Relaxed structures: CuAlS2

In CuAlS2, one Al atom in 10 was replaced by Zr or Hf. All runs used one cell of 40 atoms, in which the atoms and the lattice relaxed.

CuAlS2 (I-42d), relaxed in r2SCAN+D3(BJ) (our DFT code):
{"group": "I-42d", "cell": {"a": 5.266, "c": 10.43}, "sites": [["Al", "4b", 0, 0, 0.5], ["Cu", "4a", 0, 0, 0], ["S", "8d", 0.2439, 0.25, 0.625]]}

CuAlS2 (I-42d), relaxed in MS1 (VASP):
{"group": "I-42d", "cell": {"a": 5.302, "c": 10.506}, "sites": [["Al", "4b", 0, 0, 0.5], ["Cu", "4a", 0, 0, 0], ["S", "8d", 0.2423, 0.25, 0.625]]}

Zr substituting for Al in CuAlS2 (I-42d), 1 in 10, spin-polarized, relaxed in HSE06 (our DFT code):
{"group": "I-4", "cell": {"a": 11.936, "c": 10.655}, "sites": [["Al", "2c", 0, 0.5, 0.25], ["Al", "8g", 0.1005, 0.2058, 0.7575], ["Al", "8g", 0.1012, 0.6977, 0.0007], ["Cu", "2a", 0, 0, 0], ["Cu", "2d", 0, 0.5, 0.75], ["Cu", "8g", 0.0966, 0.7045, 0.4983], ["Cu", "8g", 0.0999, 0.2023, 0.2414], ["S", "8g", 0.0487, 0.8429, 0.6417], ["S", "8g", 0.0487, 0.3504, 0.8815], ["S", "8g", 0.0524, 0.3531, 0.3718], ["S", "8g", 0.0574, 0.8469, 0.1223], ["S", "8g", 0.2415, 0.2506, 0.6233], ["Zr", "2b", 0, 0, 0.5]]}

Zr substituting for Al in CuAlS2 (I-42d), 1 in 10, spin-polarized, relaxed in PBEsol (our DFT code):
{"group": "I-4", "cell": {"a": 11.726, "c": 10.637}, "sites": [["Al", "2c", 0, 0.5, 0.25], ["Al", "8g", 0.1006, 0.6977, 0.0004], ["Al", "8g", 0.101, 0.2052, 0.7572], ["Cu", "2a", 0, 0, 0], ["Cu", "2d", 0, 0.5, 0.75], ["Cu", "8g", 0.0956, 0.7062, 0.4991], ["Cu", "8g", 0.1006, 0.2027, 0.2415], ["S", "8g", 0.0507, 0.349, 0.3719], ["S", "8g", 0.0515, 0.3545, 0.8812], ["S", "8g", 0.0521, 0.8424, 0.6413], ["S", "8g", 0.0526, 0.8488, 0.1223], ["S", "8g", 0.2455, 0.2483, 0.6226], ["Zr", "2b", 0, 0, 0.5]]}

Zr substituting for Al in CuAlS2 (I-42d), 1 in 10, spin-polarized, relaxed in r2SCAN (our DFT code):
{"group": "I-4", "cell": {"a": 11.831, "c": 10.657}, "sites": [["Al", "2c", 0, 0.5, 0.25], ["Al", "8g", 0.1006, 0.2055, 0.7574], ["Al", "8g", 0.1011, 0.6977, 0.0006], ["Cu", "2a", 0, 0, 0], ["Cu", "2d", 0, 0.5, 0.75], ["Cu", "8g", 0.096, 0.7055, 0.499], ["Cu", "8g", 0.1002, 0.2022, 0.2415], ["S", "8g", 0.0498, 0.3522, 0.8814], ["S", "8g", 0.0507, 0.8419, 0.642], ["S", "8g", 0.0516, 0.3511, 0.3718], ["S", "8g", 0.0552, 0.8478, 0.1223], ["S", "8g", 0.2434, 0.2494, 0.6229], ["Zr", "2b", 0, 0, 0.5]]}

Zr substituting for Al in CuAlS2 (I-42d), 1 in 10, spin-polarized, relaxed in r2SCAN+D3(BJ) (our DFT code):
{"group": "I-4", "cell": {"a": 11.76, "c": 10.616}, "sites": [["Al", "2c", 0, 0.5, 0.25], ["Al", "8g", 0.1008, 0.2056, 0.7577], ["Al", "8g", 0.1011, 0.6975, 0.0005], ["Cu", "2a", 0, 0, 0], ["Cu", "2d", 0, 0.5, 0.75], ["Cu", "8g", 0.0956, 0.7062, 0.4992], ["Cu", "8g", 0.1001, 0.2028, 0.2408], ["S", "8g", 0.0502, 0.3528, 0.8816], ["S", "8g", 0.0512, 0.8421, 0.6428], ["S", "8g", 0.0514, 0.3507, 0.3717], ["S", "8g", 0.0549, 0.8479, 0.122], ["S", "8g", 0.2434, 0.2489, 0.6227], ["Zr", "2b", 0, 0, 0.5]]}

Zr substituting for Al in CuAlS2 (I-42d), 1 in 10, spin-polarized, relaxed in MS1 (VASP):
{"group": "I-4", "cell": {"a": 11.845, "c": 10.689}, "sites": [["Al", "2c", 0, 0.5, 0.25], ["Al", "8g", 0.1004, 0.2054, 0.7576], ["Al", "8g", 0.1011, 0.6974, 0.0005], ["Cu", "2a", 0, 0, 0], ["Cu", "2d", 0, 0.5, 0.75], ["Cu", "8g", 0.0963, 0.7067, 0.4994], ["Cu", "8g", 0.1001, 0.2038, 0.2405], ["S", "8g", 0.0499, 0.352, 0.8814], ["S", "8g", 0.0509, 0.8426, 0.6432], ["S", "8g", 0.0513, 0.3515, 0.3721], ["S", "8g", 0.0556, 0.8474, 0.122], ["S", "8g", 0.2425, 0.2494, 0.6228], ["Zr", "2b", 0, 0, 0.5]]}

Hf substituting for Al in CuAlS2 (I-42d), 1 in 10, spin-polarized, relaxed in HSE06 (our DFT code):
{"group": "I-4", "cell": {"a": 11.938, "c": 10.635}, "sites": [["Al", "2c", 0, 0.5, 0.25], ["Al", "8g", 0.1005, 0.2054, 0.7567], ["Al", "8g", 0.101, 0.698, 0.0008], ["Cu", "2a", 0, 0, 0], ["Cu", "2d", 0, 0.5, 0.75], ["Cu", "8g", 0.0973, 0.7037, 0.4977], ["Cu", "8g", 0.0998, 0.2017, 0.2426], ["Hf", "2b", 0, 0, 0.5], ["S", "8g", 0.0481, 0.8439, 0.6391], ["S", "8g", 0.0486, 0.35, 0.881], ["S", "8g", 0.0525, 0.3532, 0.372], ["S", "8g", 0.0571, 0.8471, 0.1227], ["S", "8g", 0.2421, 0.2512, 0.6236]]}

Hf substituting for Al in CuAlS2 (I-42d), 1 in 10, spin-polarized, relaxed in PBEsol (our DFT code):
{"group": "I-4", "cell": {"a": 11.733, "c": 10.609}, "sites": [["Al", "2c", 0, 0.5, 0.25], ["Al", "8g", 0.1003, 0.698, 0.0006], ["Al", "8g", 0.1009, 0.2047, 0.7564], ["Cu", "2a", 0, 0, 0], ["Cu", "2d", 0, 0.5, 0.75], ["Cu", "8g", 0.0966, 0.7051, 0.4982], ["Cu", "8g", 0.1005, 0.202, 0.2431], ["Hf", "2b", 0, 0, 0.5], ["S", "8g", 0.0508, 0.3492, 0.3721], ["S", "8g", 0.0514, 0.354, 0.8805], ["S", "8g", 0.0515, 0.8434, 0.6382], ["S", "8g", 0.0522, 0.849, 0.1229], ["S", "8g", 0.2461, 0.2492, 0.6231]]}

Hf substituting for Al in CuAlS2 (I-42d), 1 in 10, spin-polarized, relaxed in r2SCAN (our DFT code):
{"group": "I-4", "cell": {"a": 11.833, "c": 10.631}, "sites": [["Al", "2c", 0, 0.5, 0.25], ["Al", "8g", 0.1007, 0.205, 0.7564], ["Al", "8g", 0.1008, 0.698, 0.0007], ["Cu", "2a", 0, 0, 0], ["Cu", "2d", 0, 0.5, 0.75], ["Cu", "8g", 0.097, 0.7044, 0.4982], ["Cu", "8g", 0.1, 0.2014, 0.2431], ["Hf", "2b", 0, 0, 0.5], ["S", "8g", 0.0497, 0.3517, 0.8807], ["S", "8g", 0.0499, 0.8433, 0.6388], ["S", "8g", 0.0517, 0.3513, 0.3721], ["S", "8g", 0.0549, 0.848, 0.1228], ["S", "8g", 0.2441, 0.2502, 0.6235]]}

Hf substituting for Al in CuAlS2 (I-42d), 1 in 10, spin-polarized, relaxed in r2SCAN+D3(BJ) (our DFT code):
{"group": "I-4", "cell": {"a": 11.764, "c": 10.589}, "sites": [["Al", "2c", 0, 0.5, 0.25], ["Al", "8g", 0.1007, 0.2051, 0.7567], ["Al", "8g", 0.1008, 0.6979, 0.0006], ["Cu", "2a", 0, 0, 0], ["Cu", "2d", 0, 0.5, 0.75], ["Cu", "8g", 0.0966, 0.705, 0.4984], ["Cu", "8g", 0.1, 0.202, 0.2425], ["Hf", "2b", 0, 0, 0.5], ["S", "8g", 0.0501, 0.3522, 0.8809], ["S", "8g", 0.0503, 0.8433, 0.6395], ["S", "8g", 0.0515, 0.351, 0.372], ["S", "8g", 0.0546, 0.8481, 0.1226], ["S", "8g", 0.2442, 0.2498, 0.6233]]}

Hf substituting for Al in CuAlS2 (I-42d), 1 in 10, spin-polarized, relaxed in MS1 (VASP):
{"group": "I-4", "cell": {"a": 11.849, "c": 10.655}, "sites": [["Al", "2c", 0, 0.5, 0.25], ["Al", "8g", 0.1006, 0.6981, 0.0006], ["Al", "8g", 0.1007, 0.205, 0.7563], ["Cu", "2a", 0, 0, 0], ["Cu", "2d", 0, 0.5, 0.75], ["Cu", "8g", 0.0969, 0.7047, 0.4978], ["Cu", "8g", 0.1001, 0.2011, 0.2434], ["Hf", "2b", 0, 0, 0.5], ["S", "8g", 0.0492, 0.8436, 0.6384], ["S", "8g", 0.0498, 0.3514, 0.8807], ["S", "8g", 0.052, 0.3517, 0.372], ["S", "8g", 0.0552, 0.8479, 0.1229], ["S", "8g", 0.2439, 0.2506, 0.6236]]}
